Crystal record: Ti2CoNiSi4 (Pm)

The starting structure is that of NiSi (Pnma), with 1/2 of the Ni replaced by Ti and 1/4 of the Ni replaced by Co in one ordered arrangement.

Our DFT code relaxed the cell in r2SCAN, with our DFT code's soft PAW datasets, plane waves to 500 eV, Gaussian smearing of 0.1 eV. That geometry also served for RPA@r2SCAN (VASP). A copy was also relaxed with the hybrid HSE06 (our DFT code) and PBEsol (our DFT code).

Computing times, on virtual CPUs of a shared AMD EPYC server
Method | k-points | One run
r2SCAN (our DFT code) | 7×11×9 | 2.8 min on 1 CPU
r2SCAN (VASP) | 7×11×9 | not given
PBEsol (our DFT code) | 7×11×9 | 86 s on 1 CPU
r2SCAN+rVV10 (our DFT code) | 7×11×9 | 85 s on 1 CPU
HSE06 (our DFT code) | 6×9×7 | 2.7 min on 4 CPUs
RPA@r2SCAN (VASP) | n/a | not given
One run is the wall time to compute the 8-atom cell from scratch, at fixed geometry with those k-points, plus any analysis of its bands, orbitals and charges, which differs between methods. The RPA's time for a cell covers about twenty starts of its program, on the primitive cell and several k-meshes, which count as one run.

The properties listed below are for a state with no moment on Co or Ni. The RPA's numerical error is about 5 meV per atom in a crystal with a clear gap and 15 in one without, or at times three times that, so it doesn't resolve smaller differences. Its formation energies count from magnetic elements whose own energies can be 0.1 to 0.2 eV per atom off. HSE06 tends to make a metal's bands too wide and its moments too large, so a GGA is often nearer to measurement. The density of states is a broadened average over interpolated bands, and can be 20% or more from the value at the Fermi level itself.

Property | Method and value
Formation energy (eV/atom) | r2SCAN gives −0.554, HSE06 gives −0.543, PBEsol gives −0.676, RPA@r2SCAN gives −0.457
Volume per atom (Å³) | r2SCAN gives 12.69, HSE06 gives 12.61, PBEsol gives 12.57
Density of states at E_F (states/eV per atom) | r2SCAN gives 0.39, HSE06 gives 0.28, PBEsol gives 0.41

It has no band gap in r2SCAN. It has none in HSE06 either.

Monoclinic, Pm (No. 6), with a = 4.958 Å, b = 3.777 Å, c = 5.952 Å, β = 114.4°
Si 1b (0.146, 1/2, 0.865), 1a (0.856, 0, 0.138), 1b (0.617, 1/2, 0.263), 1a (0.380, 0, 0.739)
Ti 1a (0.803, 0, 0.589), 1b (0.197, 1/2, 0.412)
Co 1a (0.313, 0, 0.107)
Ni 1b (0.689, 1/2, 0.887)